Relaxed structures: Lu2O2Se

One point defect at a time was put into Lu2O2Se: O vacancy; Lu vacancy; Cu interstitial. The perfect cell has 30 atoms. Its lattice was held, and the atoms relaxed.

Lu2O2Se (P63/mmc), relaxed in r2SCAN:
{"group": "P6_3/mmc", "cell": {"a": 3.739, "c": 13.393}, "sites": [["Lu", "4f", "1/3", "2/3", 0.1041], ["O", "4f", "1/3", "2/3", 0.5631], ["Se", "2b", 0, 0, 0.25]]}

A neutral O vacancy in Lu2O2Se (P63/mmc), 30-atom cell, relaxed in r2SCAN:
{"group": "P31m", "cell": {"a": 6.476, "c": 13.393}, "sites": [["Lu", "1a", 0, 0, 0.1038], ["Lu", "1a", 0, 0, 0.395], ["Lu", "2b", "1/3", "2/3", 0.1037], ["Lu", "2b", "1/3", "2/3", 0.3967], ["Lu", "3c", 0, 0.3334, 0.8954], ["Lu", "3c", 0, 0.3413, 0.6045], ["O", "1a", 0, 0, 0.9367], ["O", "2b", "1/3", "2/3", 0.5626], ["O", "2b", "1/3", "2/3", 0.9364], ["O", "3c", 0, 0.3292, 0.4385], ["O", "3c", 0, 0.3332, 0.063], ["Se", "3c", 0, 0.6655, 0.2503], ["Se", "3c", 0, 0.6705, 0.7489]]}

A neutral O vacancy in Lu2O2Se (P63/mmc), 30-atom cell, relaxed in PBEsol:
{"group": "P31m", "cell": {"a": 6.433, "c": 13.302}, "sites": [["Lu", "1a", 0, 0, 0.1041], ["Lu", "1a", 0, 0, 0.3941], ["Lu", "2b", "1/3", "2/3", 0.104], ["Lu", "2b", "1/3", "2/3", 0.3966], ["Lu", "3c", 0, 0.3335, 0.8951], ["Lu", "3c", 0, 0.3415, 0.6049], ["O", "1a", 0, 0, 0.9363], ["O", "2b", "1/3", "2/3", 0.5629], ["O", "2b", "1/3", "2/3", 0.9361], ["O", "3c", 0, 0.3286, 0.4384], ["O", "3c", 0, 0.3331, 0.0634], ["Se", "3c", 0, 0.6652, 0.2503], ["Se", "3c", 0, 0.6709, 0.7489]]}

A neutral Lu vacancy in Lu2O2Se (P63/mmc), 30-atom cell, relaxed in r2SCAN:
{"group": "P31m", "cell": {"a": 6.476, "c": 13.393}, "sites": [["Lu", "1a", 0, 0, 0.3998], ["Lu", "2b", "1/3", "2/3", 0.0989], ["Lu", "2b", "1/3", "2/3", 0.3987], ["Lu", "3c", 0, 0.3273, 0.9065], ["Lu", "3c", 0, 0.3336, 0.6036], ["O", "1a", 0, 0, 0.5643], ["O", "1a", 0, 0, 0.9237], ["O", "2b", "1/3", "2/3", 0.5634], ["O", "2b", "1/3", "2/3", 0.9282], ["O", "3c", 0, 0.334, 0.4389], ["O", "3c", 0, 0.3761, 0.061], ["Se", "3c", 0, 0.6641, 0.7469], ["Se", "3c", 0, 0.6765, 0.2529]]}

A neutral Lu vacancy in Lu2O2Se (P63/mmc), 30-atom cell, relaxed in PBEsol:
{"group": "P31m", "cell": {"a": 6.433, "c": 13.302}, "sites": [["Lu", "1a", 0, 0, 0.3996], ["Lu", "2b", "1/3", "2/3", 0.0994], ["Lu", "2b", "1/3", "2/3", 0.3979], ["Lu", "3c", 0, 0.3276, 0.906], ["Lu", "3c", 0, 0.3338, 0.604], ["O", "1a", 0, 0, 0.5649], ["O", "1a", 0, 0, 0.9231], ["O", "2b", "1/3", "2/3", 0.5637], ["O", "2b", "1/3", "2/3", 0.9283], ["O", "3c", 0, 0.3342, 0.4385], ["O", "3c", 0, 0.3729, 0.0617], ["Se", "3c", 0, 0.664, 0.7476], ["Se", "3c", 0, 0.6783, 0.252]]}

A neutral Cu interstitial in Lu2O2Se (P63/mmc), 30-atom cell, relaxed in r2SCAN:
{"group": "P-62m", "cell": {"a": 6.476, "c": 13.393}, "sites": [["Cu", "1a", 0, 0, 0], ["Lu", "2e", 0, 0, 0.3562], ["Lu", "4h", "1/3", "2/3", 0.3573], ["Lu", "6i", 0, 0.6624, 0.1542], ["O", "2e", 0, 0, 0.187], ["O", "4h", "1/3", "2/3", 0.1905], ["O", "6i", 0, 0.6673, 0.3168], ["Se", "3f", 0, 0.3527, 0], ["Se", "3g", 0, 0.3328, 0.5]]}

A neutral Cu interstitial in Lu2O2Se (P63/mmc), 30-atom cell, relaxed in PBEsol:
{"group": "P-62m", "cell": {"a": 6.433, "c": 13.302}, "sites": [["Cu", "1a", 0, 0, 0], ["Lu", "2e", 0, 0, 0.3567], ["Lu", "4h", "1/3", "2/3", 0.3575], ["Lu", "6i", 0, 0.6629, 0.1539], ["O", "2e", 0, 0, 0.1868], ["O", "4h", "1/3", "2/3", 0.1901], ["O", "6i", 0, 0.6674, 0.3172], ["Se", "3f", 0, 0.3543, 0], ["Se", "3g", 0, 0.3328, 0.5]]}
